Relaxed structures: Hf4Co7Ge6

In Hf4Co7Ge6, one Hf atom in 8 was replaced by In or La. All runs used one cell of 34 atoms, in which the atoms and the lattice relaxed.

In substituting for Hf in Hf4Co7Ge6 (Im-3m), 1 in 8, relaxed in r2SCAN:
{"group": "R-3m", "cell": {"a": 10.983, "c": 13.578}, "sites": [["Co", "6c", 0, 0, 0.2545], ["Co", "18f", 0, 0.2501, 0], ["Co", "18g", 0, 0.2506, 0.5], ["Ge", "18h", 0.1063, 0.2126, 0.1455], ["Ge", "18h", 0.1069, 0.2138, 0.6432], ["Hf", "3b", 0, 0, 0.5], ["Hf", "9d", 0, 0.5, 0.5], ["Hf", "9e", 0, 0.5, 0], ["In", "3a", 0, 0, 0]]}

In substituting for Hf in Hf4Co7Ge6 (Im-3m), 1 in 8, relaxed in PBEsol:
{"group": "R-3m", "cell": {"a": 10.937, "c": 13.522}, "sites": [["Co", "6c", 0, 0, 0.2546], ["Co", "18f", 0, 0.2498, 0], ["Co", "18g", 0, 0.2507, 0.5], ["Ge", "18h", 0.1059, 0.2117, 0.146], ["Ge", "18h", 0.1066, 0.2133, 0.6434], ["Hf", "3b", 0, 0, 0.5], ["Hf", "9d", 0, 0.5, 0.5], ["Hf", "9e", 0, 0.5, 0], ["In", "3a", 0, 0, 0]]}

In substituting for Hf in Hf4Co7Ge6 (Im-3m), 1 in 8, relaxed in r2SCAN+rVV10:
{"group": "R-3m", "cell": {"a": 10.949, "c": 13.535}, "sites": [["Co", "6c", 0, 0, 0.2544], ["Co", "18f", 0, 0.25, 0], ["Co", "18g", 0, 0.2506, 0.5], ["Ge", "18h", 0.1061, 0.2123, 0.1456], ["Ge", "18h", 0.1068, 0.2136, 0.6433], ["Hf", "3b", 0, 0, 0.5], ["Hf", "9d", 0, 0.5, 0.5], ["Hf", "9e", 0, 0.5, 0], ["In", "3a", 0, 0, 0]]}

In substituting for Hf in Hf4Co7Ge6 (Im-3m), 1 in 8, relaxed in HSE06:
{"group": "R-3m", "cell": {"a": 10.959, "c": 13.54}, "sites": [["Co", "6c", 0, 0, 0.2539], ["Co", "18f", 0, 0.251, 0], ["Co", "18g", 0, 0.251, 0.5], ["Ge", "18h", 0.1065, 0.213, 0.1447], ["Ge", "18h", 0.1069, 0.2138, 0.6429], ["Hf", "3b", 0, 0, 0.5], ["Hf", "9d", 0, 0.5, 0.5], ["Hf", "9e", 0, 0.5, 0], ["In", "3a", 0, 0, 0]]}

In substituting for Hf in Hf4Co7Ge6 (Im-3m), 1 in 8, relaxed in HSE12s:
{"group": "R-3m", "cell": {"a": 10.925, "c": 13.554}, "sites": [["Co", "6c", 0, 0, 0.2538], ["Co", "18f", 0, 0.2501, 0], ["Co", "18g", 0, 0.2495, 0.5], ["Ge", "18h", 0.1068, 0.2136, 0.1449], ["Ge", "18h", 0.1073, 0.2146, 0.6435], ["Hf", "3b", 0, 0, 0.5], ["Hf", "9d", 0, 0.5, 0.5], ["Hf", "9e", 0, 0.5, 0], ["In", "3a", 0, 0, 0]]}

La substituting for Hf in Hf4Co7Ge6 (Im-3m), 1 in 8, relaxed in r2SCAN:
{"group": "R-3m", "cell": {"a": 11.12, "c": 13.562}, "sites": [["Co", "6c", 0, 0, 0.2496], ["Co", "18f", 0, 0.2465, 0], ["Co", "18g", 0, 0.2591, 0.5], ["Ge", "18h", 0.1049, 0.2098, 0.1445], ["Ge", "18h", 0.1105, 0.2211, 0.6452], ["Hf", "3a", 0, 0, 0], ["Hf", "9d", 0, 0.5, 0.5], ["Hf", "9e", 0, 0.5, 0], ["La", "3b", 0, 0, 0.5]]}

La substituting for Hf in Hf4Co7Ge6 (Im-3m), 1 in 8, relaxed in PBEsol:
{"group": "R-3m", "cell": {"a": 11.062, "c": 13.501}, "sites": [["Co", "6c", 0, 0, 0.25], ["Co", "18f", 0, 0.2469, 0], ["Co", "18g", 0, 0.2584, 0.5], ["Ge", "18h", 0.1047, 0.2094, 0.1448], ["Ge", "18h", 0.1098, 0.2197, 0.6457], ["Hf", "3a", 0, 0, 0], ["Hf", "9d", 0, 0.5, 0.5], ["Hf", "9e", 0, 0.5, 0], ["La", "3b", 0, 0, 0.5]]}

La substituting for Hf in Hf4Co7Ge6 (Im-3m), 1 in 8, relaxed in r2SCAN+rVV10:
{"group": "R-3m", "cell": {"a": 11.083, "c": 13.521}, "sites": [["Co", "6c", 0, 0, 0.2498], ["Co", "18f", 0, 0.2466, 0], ["Co", "18g", 0, 0.2588, 0.5], ["Ge", "18h", 0.1048, 0.2096, 0.1446], ["Ge", "18h", 0.1103, 0.2207, 0.6454], ["Hf", "3a", 0, 0, 0], ["Hf", "9d", 0, 0.5, 0.5], ["Hf", "9e", 0, 0.5, 0], ["La", "3b", 0, 0, 0.5]]}

La substituting for Hf in Hf4Co7Ge6 (Im-3m), 1 in 8, relaxed in HSE06:
{"group": "R-3m", "cell": {"a": 11.092, "c": 13.529}, "sites": [["Co", "6c", 0, 0, 0.2501], ["Co", "18f", 0, 0.2467, 0], ["Co", "18g", 0, 0.2592, 0.5], ["Ge", "18h", 0.105, 0.2101, 0.1442], ["Ge", "18h", 0.1106, 0.2213, 0.6446], ["Hf", "3a", 0, 0, 0], ["Hf", "9d", 0, 0.5, 0.5], ["Hf", "9e", 0, 0.5, 0], ["La", "3b", 0, 0, 0.5]]}

La substituting for Hf in Hf4Co7Ge6 (Im-3m), 1 in 8, relaxed in HSE12s:
{"group": "R-3m", "cell": {"a": 11.078, "c": 13.495}, "sites": [["Co", "6c", 0, 0, 0.2508], ["Co", "18f", 0, 0.2469, 0], ["Co", "18g", 0, 0.2597, 0.5], ["Ge", "18h", 0.1051, 0.2101, 0.1439], ["Ge", "18h", 0.111, 0.2219, 0.6441], ["Hf", "3a", 0, 0, 0], ["Hf", "9d", 0, 0.5, 0.5], ["Hf", "9e", 0, 0.5, 0], ["La", "3b", 0, 0, 0.5]]}
